Crystal record: LaBiRu2O6 (P4/mmm)

This crystal was modelled from ScBiFe2O6 (C2/m; itself made from BiFeO3 by substitution) by replacing Sc by La, then replacing Fe by Ru.

Method
PBEsol: plane-wave DFT (VASP), gave the structure
PET-OMat-S: machine-learned potential, relaxed for itself
r2SCAN: meta-GGA DFT (VASP), at the PBEsol geometry

Computing times, on virtual CPUs of a shared server
Method | k-points | Work | Runs | Total CPU time
PBEsol (VASP) | 8×8×4 | 5 cells of 10 atoms, relaxed | 37 | 2.4 h
r2SCAN (VASP) | 8×8×4 | 5 cells of 10 atoms, fixed geometry | 18 | 1.9 h
PET-OMat-S | n/a | 5 cells of 10 atoms, relaxed, some with phonons and elastic constants | 78 | 0.4 min
This crystal was computed as one of a series. A total includes any relaxation, mostly from another method's geometry, and further runs for band edges, spin states, other properties or references, whose cells and meshes can differ.

A machine-learned potential finds that this structure, once disturbed, distorts and gains at least 205 meV per atom. The density of states is a broadened average over interpolated bands, and can be 20% or more from the value at the Fermi level itself. PBEsol often misses the gap of magnetic compounds like this one. Bulk LaBiRu2O6 was computed with parallel spins. At its relaxed geometry under PBEsol, one antiparallel start ends within 15 meV per magnetic atom, so the true order is left open.

Properties
Property | PBEsol | PET-OMat-S | r2SCAN
Formation energy (eV/atom) | −1.448 | n/a | n/a
Spin moment per atom (μB) | 0.10 | n/a | 0.21
Volume per atom (Å³) | 12.13 | 12.62 | n/a
Density of states at E_F (states/eV per atom) | 0.80 | n/a | 0.55

It has no band gap in PBEsol, and the states at the Fermi level are mainly Ru d.

Stability
At 0 K, PET-OMat-S finds it unstable, with imaginary vibration at the zone centre (down to 268i cm⁻¹).

Structure
The crystal is tetragonal (P4/mmm). Its primitive cell in POSCAR format:
LaBiRu2O6
1.0
2.7707 -2.7707 0.0136
2.7707 2.7707 0.0136
-0.0388 0 7.8982
O La Ru Bi
6 1 2 1
Direct
0.5 0 0.7331
0 0.5 0.7331
0.5 0.5 0
0.5 0 0.2669
0 0.5 0.2669
0.5 0.5 0.5
0 0 0.5
0.5 0.5 0.7503
0.5 0.5 0.2497
0 0 0